Relaxed structures: Ni2Si

In Ni2Si, every Si atom was replaced by Ge or In. Each began in the structure of Ni2Si, and the atoms and the lattice relaxed within its symmetry.

Ni2In (P63/mmc), unstable to distortion according to a learned potential, relaxed in PBEsol (Quantum ESPRESSO):
{"group": "P6_3/mmc", "cell": {"a": 4.244, "c": 5.158}, "sites": [["In", "2d", "1/3", "2/3", 0.75], ["Ni", "2a", 0, 0, 0], ["Ni", "2c", "1/3", "2/3", 0.25]]}

Ni2Ge (P63/mmc), held on the lattice of Ni2Si, spin-polarized, relaxed in PBEsol (Quantum ESPRESSO):
{"group": "P6_3/mmc", "cell": {"a": 3.87, "c": 4.914}, "sites": [["Ge", "2d", "1/3", "2/3", 0.75], ["Ni", "2a", 0, 0, 0], ["Ni", "2c", "1/3", "2/3", 0.25]]}
